Computed properties of SrLaGe4 (P6/mmm)

This crystal was derived from EuGe2 (P-3m1) by replacing Eu by La, then making a 1 + 1 superlattice of La and Sr (0001) planes.

How was it computed?
GPAW relaxed the cell in LDA, with GPAW's LDA PAW data sets, plane waves to 450 eV, Gaussian smearing of 0.1 eV. A copy was also relaxed with the machine-learned potential PET-OMAD-S.

Computing times, on virtual CPUs of a shared server
Method | k-points | One run
LDA (GPAW) | 10×10×5 | 58 s on 2 CPUs
r2SCAN (VASP) | 10×10×5 | not given
PET-OMAD-S | n/a | under 1 s on 1 CPU
One run is the wall time to compute the 6-atom cell from scratch, at fixed geometry with those k-points, plus any analysis of its bands, orbitals and charges, which differs between methods.

The density of states is a broadened average over interpolated bands, and can be 20% or more from the value at the Fermi level itself.

Where are the atoms?
Hexagonal, P6/mmm (No. 191), with a = 4.370 Å, c = 8.494 Å
Ge 4h (1/3, 2/3, 0.256)
Sr 1a (0, 0, 0)
La 1b (0, 0, 1/2)

What does the calculation predict?
Property | Method and value
Formation energy (eV/atom) | LDA gives −0.593, PET-OMAD-S gives −0.584
Volume per atom (Å³) | LDA gives 23.41, PET-OMAD-S gives 24.07
Bulk modulus (GPa) | PET-OMAD-S gives 53
Density of states within 0.4 eV of E_F (states/eV per atom) | LDA gives 0.49

It has no band gap in LDA.

What is known of its stability?
At 0 K, PET-OMAD-S finds it unstable, with imaginary vibration at the zone centre (down to 45i cm⁻¹).